Relaxed structures: Ti2O

Superlattices of Ti2O and Hf2O were built with (11-20) interfaces. Each has n planes of Ti and then n of Hf, and n was varied. Each stands free: its atoms and lattice relaxed, so the two kinds of layer share one in-plane lattice. The two pure crystals are given unstrained, in the same structure.

Ti2O (P-3m1), relaxed in r2SCAN (VASP):
{"group": "P-3m1", "cell": {"a": 2.957, "c": 4.82}, "sites": [["O", "1a", 0, 0, 0], ["Ti", "2d", "1/3", "2/3", 0.2693]]}

Ti2O (P-3m1), relaxed in BEEF-vdW (VASP):
{"group": "P-3m1", "cell": {"a": 2.973, "c": 4.847}, "sites": [["O", "1a", 0, 0, 0], ["Ti", "2d", "1/3", "2/3", 0.2703]]}

HfTiO (P2/m), 1 + 1 superlattice, relaxed in PBEsol (Quantum ESPRESSO):
{"group": "P2/m", "cell": {"a": 4.927, "b": 3.1, "c": 5.307, "beta": 91.31}, "sites": [["Hf", "2m", 0.2723, 0, 0.6802], ["O", "1a", 0, 0, 0], ["O", "1f", 0, 0.5, 0.5], ["Ti", "2n", 0.2504, 0.5, 0.169]]}

HfTiO (P2/m), 1 + 1 superlattice, relaxed in BEEF-vdW (VASP):
{"group": "P2/m", "cell": {"a": 5.049, "b": 3.12, "c": 5.349, "beta": 90.75}, "sites": [["Hf", "2m", 0.2745, 0, 0.6775], ["O", "1a", 0, 0, 0], ["O", "1f", 0, 0.5, 0.5], ["Ti", "2n", 0.2639, 0.5, 0.1665]]}

HfTiO (P2/c), 2 + 2 superlattice, relaxed in PBEsol (Quantum ESPRESSO):
{"group": "P2/c", "cell": {"a": 4.927, "b": 6.163, "c": 5.346, "beta": 90.34}, "sites": [["Hf", "4g", 0.2619, 0.1325, 0.9195], ["O", "2e", 0, 0.1361, 0.25], ["O", "2e", 0, 0.3866, 0.75], ["Ti", "4g", 0.265, 0.3798, 0.414]]}

HfTiO (P2/c), 2 + 2 superlattice, relaxed in BEEF-vdW (VASP):
{"group": "P2/c", "cell": {"a": 5.054, "b": 6.202, "c": 5.382, "beta": 90.27}, "sites": [["Hf", "4g", 0.2676, 0.1329, 0.9201], ["O", "2e", 0, 0.1332, 0.25], ["O", "2e", 0, 0.3839, 0.75], ["Ti", "4g", 0.273, 0.3801, 0.4133]]}

Hf2O (P-3m1), relaxed in r2SCAN (VASP):
{"group": "P-3m1", "cell": {"a": 3.197, "c": 5.137}, "sites": [["Hf", "2d", "1/3", "2/3", 0.2667], ["O", "1a", 0, 0, 0]]}

Hf2O (P-3m1), relaxed in PBEsol (Quantum ESPRESSO):
{"group": "P-3m1", "cell": {"a": 3.2, "c": 5.073}, "sites": [["Hf", "2d", "1/3", "2/3", 0.2626], ["O", "1a", 0, 0, 0]]}

Hf2O (P-3m1), relaxed in BEEF-vdW (VASP):
{"group": "P-3m1", "cell": {"a": 3.223, "c": 5.188}, "sites": [["Hf", "2d", "1/3", "2/3", 0.2681], ["O", "1a", 0, 0, 0]]}
